Relaxed structures: InGa5Bi6

Biaxial strain was applied to InGa5Bi6 in the (0001) plane. Positive strain is tensile. Indices refer to the conventional cell of the ordered crystal (P3m1). On the cubic axes of the simpler crystal in which Ga and In aren't told apart, (0001) is of the type {111}. The atoms and the rest of the lattice relaxed, so that the only stress is the imposed one.

InGa5Bi6 (P3m1), relaxed in BEEF-vdW (VASP):
{"group": "P3m1", "cell": {"a": 4.653, "c": 22.928}, "sites": [["Bi", "1a", 0, 0, 0.2103], ["Bi", "1a", 0, 0, 0.7001], ["Bi", "1b", "1/3", "2/3", 0.3741], ["Bi", "1b", "1/3", "2/3", 0.8837], ["Bi", "1c", "2/3", "1/3", 0.0468], ["Bi", "1c", "2/3", "1/3", 0.5373], ["Ga", "1a", 0, 0, 0.3336], ["Ga", "1b", "1/3", "2/3", 0.0065], ["Ga", "1b", "1/3", "2/3", 0.4972], ["Ga", "1c", "2/3", "1/3", 0.1702], ["Ga", "1c", "2/3", "1/3", 0.6602], ["In", "1a", 0, 0, 0.8299]]}

InGa5Bi6 (P3m1), -1% biaxial strain in the (0001) plane, relaxed in r2SCAN (our DFT code):
{"group": "P3m1", "cell": {"a": 4.505, "c": 22.307}, "sites": [["Bi", "1a", 0, 0, 0.2101], ["Bi", "1a", 0, 0, 0.7007], ["Bi", "1b", "1/3", "2/3", 0.3736], ["Bi", "1b", "1/3", "2/3", 0.8834], ["Bi", "1c", "2/3", "1/3", 0.0467], ["Bi", "1c", "2/3", "1/3", 0.5372], ["Ga", "1a", 0, 0, 0.3335], ["Ga", "1b", "1/3", "2/3", 0.0063], ["Ga", "1b", "1/3", "2/3", 0.4969], ["Ga", "1c", "2/3", "1/3", 0.1701], ["Ga", "1c", "2/3", "1/3", 0.6604], ["In", "1a", 0, 0, 0.8311]]}

InGa5Bi6 (P3m1), -1% biaxial strain in the (0001) plane, relaxed in PBEsol (our DFT code):
{"group": "P3m1", "cell": {"a": 4.476, "c": 22.401}, "sites": [["Bi", "1a", 0, 0, 0.2109], ["Bi", "1a", 0, 0, 0.7002], ["Bi", "1b", "1/3", "2/3", 0.3741], ["Bi", "1b", "1/3", "2/3", 0.8846], ["Bi", "1c", "2/3", "1/3", 0.0478], ["Bi", "1c", "2/3", "1/3", 0.5374], ["Ga", "1a", 0, 0, 0.3332], ["Ga", "1b", "1/3", "2/3", 0.0066], ["Ga", "1b", "1/3", "2/3", 0.4964], ["Ga", "1c", "2/3", "1/3", 0.1703], ["Ga", "1c", "2/3", "1/3", 0.6595], ["In", "1a", 0, 0, 0.8291]]}

InGa5Bi6 (P3m1), -2% biaxial strain in the (0001) plane, relaxed in r2SCAN (our DFT code):
{"group": "P3m1", "cell": {"a": 4.46, "c": 22.483}, "sites": [["Bi", "1a", 0, 0, 0.2107], ["Bi", "1a", 0, 0, 0.7013], ["Bi", "1b", "1/3", "2/3", 0.3743], ["Bi", "1b", "1/3", "2/3", 0.8839], ["Bi", "1c", "2/3", "1/3", 0.0471], ["Bi", "1c", "2/3", "1/3", 0.5378], ["Ga", "1a", 0, 0, 0.333], ["Ga", "1b", "1/3", "2/3", 0.0056], ["Ga", "1b", "1/3", "2/3", 0.4964], ["Ga", "1c", "2/3", "1/3", 0.1693], ["Ga", "1c", "2/3", "1/3", 0.6599], ["In", "1a", 0, 0, 0.8306]]}

InGa5Bi6 (P3m1), -2% biaxial strain in the (0001) plane, relaxed in PBEsol (our DFT code):
{"group": "P3m1", "cell": {"a": 4.431, "c": 22.553}, "sites": [["Bi", "1a", 0, 0, 0.2114], ["Bi", "1a", 0, 0, 0.7007], ["Bi", "1b", "1/3", "2/3", 0.3746], ["Bi", "1b", "1/3", "2/3", 0.8852], ["Bi", "1c", "2/3", "1/3", 0.0483], ["Bi", "1c", "2/3", "1/3", 0.5377], ["Ga", "1a", 0, 0, 0.3328], ["Ga", "1b", "1/3", "2/3", 0.0062], ["Ga", "1b", "1/3", "2/3", 0.4959], ["Ga", "1c", "2/3", "1/3", 0.1699], ["Ga", "1c", "2/3", "1/3", 0.6588], ["In", "1a", 0, 0, 0.8286]]}

InGa5Bi6 (P3m1), -3% biaxial strain in the (0001) plane, relaxed in r2SCAN (our DFT code):
{"group": "P3m1", "cell": {"a": 4.414, "c": 22.65}, "sites": [["Bi", "1a", 0, 0, 0.2114], ["Bi", "1a", 0, 0, 0.7014], ["Bi", "1b", "1/3", "2/3", 0.3747], ["Bi", "1b", "1/3", "2/3", 0.8848], ["Bi", "1c", "2/3", "1/3", 0.0479], ["Bi", "1c", "2/3", "1/3", 0.538], ["Ga", "1a", 0, 0, 0.3327], ["Ga", "1b", "1/3", "2/3", 0.0055], ["Ga", "1b", "1/3", "2/3", 0.4959], ["Ga", "1c", "2/3", "1/3", 0.1693], ["Ga", "1c", "2/3", "1/3", 0.659], ["In", "1a", 0, 0, 0.8294]]}

InGa5Bi6 (P3m1), -3% biaxial strain in the (0001) plane, relaxed in PBEsol (our DFT code):
{"group": "P3m1", "cell": {"a": 4.386, "c": 22.701}, "sites": [["Bi", "1a", 0, 0, 0.2119], ["Bi", "1a", 0, 0, 0.7013], ["Bi", "1b", "1/3", "2/3", 0.3751], ["Bi", "1b", "1/3", "2/3", 0.8855], ["Bi", "1c", "2/3", "1/3", 0.0485], ["Bi", "1c", "2/3", "1/3", 0.5382], ["Ga", "1a", 0, 0, 0.3324], ["Ga", "1b", "1/3", "2/3", 0.0056], ["Ga", "1b", "1/3", "2/3", 0.4955], ["Ga", "1c", "2/3", "1/3", 0.1692], ["Ga", "1c", "2/3", "1/3", 0.6585], ["In", "1a", 0, 0, 0.8283]]}

InGa5Bi6 (P3m1), -3% biaxial strain in the (0001) plane, relaxed in BEEF-vdW (VASP):
{"group": "P3m1", "cell": {"a": 4.514, "c": 23.319}, "sites": [["Bi", "1a", 0, 0, 0.2118], ["Bi", "1a", 0, 0, 0.7008], ["Bi", "1b", "1/3", "2/3", 0.3749], ["Bi", "1b", "1/3", "2/3", 0.8854], ["Bi", "1c", "2/3", "1/3", 0.0487], ["Bi", "1c", "2/3", "1/3", 0.5378], ["Ga", "1a", 0, 0, 0.3326], ["Ga", "1b", "1/3", "2/3", 0.0061], ["Ga", "1b", "1/3", "2/3", 0.4955], ["Ga", "1c", "2/3", "1/3", 0.1698], ["Ga", "1c", "2/3", "1/3", 0.6583], ["In", "1a", 0, 0, 0.8282]]}

InGa5Bi6 (P3m1), -3% biaxial strain in the (0001) plane, other dimensions held, relaxed in r2SCAN (our DFT code):
{"group": "P3m1", "cell": {"a": 4.414, "c": 22.172}, "sites": [["Bi", "1a", 0, 0, 0.2107], ["Bi", "1a", 0, 0, 0.7011], ["Bi", "1b", "1/3", "2/3", 0.3742], ["Bi", "1b", "1/3", "2/3", 0.8841], ["Bi", "1c", "2/3", "1/3", 0.0471], ["Bi", "1c", "2/3", "1/3", 0.5376], ["Ga", "1a", 0, 0, 0.3331], ["Ga", "1b", "1/3", "2/3", 0.0059], ["Ga", "1b", "1/3", "2/3", 0.4964], ["Ga", "1c", "2/3", "1/3", 0.1695], ["Ga", "1c", "2/3", "1/3", 0.6599], ["In", "1a", 0, 0, 0.8304]]}

InGa5Bi6 (P3m1), -3% biaxial strain in the (0001) plane, other dimensions held, relaxed in PBEsol (our DFT code):
{"group": "P3m1", "cell": {"a": 4.386, "c": 22.237}, "sites": [["Bi", "1a", 0, 0, 0.2115], ["Bi", "1a", 0, 0, 0.7005], ["Bi", "1b", "1/3", "2/3", 0.3745], ["Bi", "1b", "1/3", "2/3", 0.8852], ["Bi", "1c", "2/3", "1/3", 0.0483], ["Bi", "1c", "2/3", "1/3", 0.5376], ["Ga", "1a", 0, 0, 0.333], ["Ga", "1b", "1/3", "2/3", 0.0062], ["Ga", "1b", "1/3", "2/3", 0.4959], ["Ga", "1c", "2/3", "1/3", 0.1699], ["Ga", "1c", "2/3", "1/3", 0.6589], ["In", "1a", 0, 0, 0.8285]]}
